Relaxed structures: WSe2

Superlattices of WSe2 and WS2 were built with (0001) interfaces. Each has n planes of Se and then n of S, and n was varied. Each stands free: its atoms and lattice relaxed, so the two kinds of layer share one in-plane lattice. The two pure crystals are given unstrained, in the same structure.

WSeS (P-3m1), 2 + 2 superlattice, relaxed in PBE+D3(BJ) (our DFT code):
{"group": "P-3m1", "cell": {"a": 3.215, "c": 12.473}, "sites": [["S", "2d", "1/3", "2/3", 0.8832], ["Se", "2d", "1/3", "2/3", 0.6219], ["W", "2d", "1/3", "2/3", 0.2404]]}

WSeS (P-3m1), 2 + 2 superlattice, relaxed in LDA (GPAW):
{"group": "P-3m1", "cell": {"a": 3.184, "c": 12.473}, "sites": [["S", "2d", "1/3", "2/3", 0.8823], ["Se", "2d", "1/3", "2/3", 0.6236], ["W", "2d", "1/3", "2/3", 0.2401]]}

WSeS (P-3m1), 2 + 2 superlattice, relaxed in r2SCAN+D3(BJ) (our DFT code):
{"group": "P-3m1", "cell": {"a": 3.231, "c": 12.753}, "sites": [["S", "2d", "1/3", "2/3", 0.8797], ["Se", "2d", "1/3", "2/3", 0.6268], ["W", "2d", "1/3", "2/3", 0.2401]]}

WSeS (P-6m2), 4 + 4 superlattice, relaxed in PBE+D3(BJ) (our DFT code):
{"group": "P-6m2", "cell": {"a": 3.215, "c": 24.951}, "sites": [["S", "2g", 0, 0, 0.3207], ["S", "2h", "1/3", "2/3", 0.4377], ["Se", "2g", 0, 0, 0.1901], ["Se", "2h", "1/3", "2/3", 0.0685], ["W", "1a", 0, 0, 0], ["W", "1b", 0, 0, 0.5], ["W", "2h", "1/3", "2/3", 0.2589]]}

WSeS (P-6m2), 4 + 4 superlattice, relaxed in LDA (GPAW):
{"group": "P-6m2", "cell": {"a": 3.184, "c": 24.946}, "sites": [["S", "2g", 0, 0, 0.3205], ["S", "2h", "1/3", "2/3", 0.4383], ["Se", "2g", 0, 0, 0.1911], ["Se", "2h", "1/3", "2/3", 0.0678], ["W", "1a", 0, 0, 0], ["W", "1b", 0, 0, 0.5], ["W", "2h", "1/3", "2/3", 0.2593]]}

WS2 (P63/mmc), relaxed in PBE+D3(BJ) (our DFT code):
{"group": "P6_3/mmc", "cell": {"a": 3.154, "c": 12.141}, "sites": [["S", "4f", "1/3", "2/3", 0.6203], ["W", "2c", "1/3", "2/3", 0.25]]}
